Relaxed structures: PbF2

Films of PbF2 with (010) faces were cut to different thicknesses. Each has the bulk's composition, and bare surfaces. The in-plane lattice was held at the bulk's, and all atoms relaxed.

The (010) surface of PbF2 (Pnma), 3.9 Å film, relaxed in r2SCAN (VASP):
12
Lattice="7.6644 0 0 0 6.4081 0 0 0 14.9287" pbc="T T F"
F 0.419 0.884 6.411
F 3.413 4.088 6.411
Pb 3.011 1.657 6.763
Pb 0.821 4.861 6.763
F 5.215 0.311 6.94
F 6.281 3.515 6.94
F 1.383 2.893 7.988
F 2.449 6.097 7.988
Pb 6.843 1.547 8.165
Pb 4.653 4.751 8.165
F 4.251 2.32 8.518
F 7.245 5.524 8.518

The (010) surface of PbF2 (Pnma), 5.8 Å film, relaxed in r2SCAN (VASP):
18
Lattice="7.6644 0 0 0 6.4081 0 0 0 16.8575" pbc="T T F"
F 0.909 0.744 6.502
Pb 3.217 1.48 6.505
F 2.924 3.948 6.502
Pb 0.616 4.684 6.505
F 5.236 0.273 6.889
F 6.261 3.477 6.889
F 2.757 0.15 8.429
Pb 6.832 1.559 8.429
F 4.134 2.326 8.429
F 1.075 3.354 8.429
Pb 4.664 4.763 8.429
F 7.362 5.53 8.429
F 5.236 0.273 9.968
F 6.261 3.477 9.968
F 0.909 0.744 10.355
Pb 3.217 1.48 10.353
F 2.924 3.948 10.355
Pb 0.616 4.684 10.353

The (010) surface of PbF2 (Pnma), 9.6 Å film, relaxed in r2SCAN (VASP):
30
Lattice="7.6644 0 0 0 6.4081 0 0 0 20.7149" pbc="T T F"
F 0.723 0.832 6.521
Pb 3.146 1.511 6.535
F 3.11 4.036 6.521
Pb 0.687 4.715 6.535
F 5.138 0.272 6.787
F 6.358 3.476 6.787
Pb 6.858 1.578 8.295
F 1.167 3.158 8.251
Pb 4.639 4.782 8.295
F 2.665 6.362 8.251
F 4.217 2.283 8.384
F 7.279 5.487 8.384
F 4.984 0.186 10.357
F 0.541 0.868 10.357
Pb 3.031 1.525 10.357
F 6.512 3.39 10.357
F 3.291 4.072 10.357
Pb 0.801 4.729 10.357
F 4.217 2.283 12.331
F 7.279 5.487 12.331
Pb 6.858 1.578 12.42
Pb 4.639 4.782 12.42
F 1.167 3.158 12.464
F 2.665 6.362 12.464
F 5.138 0.272 13.928
F 6.358 3.476 13.928
F 0.723 0.832 14.194
Pb 3.146 1.511 14.18
F 3.11 4.036 14.194
Pb 0.687 4.715 14.18
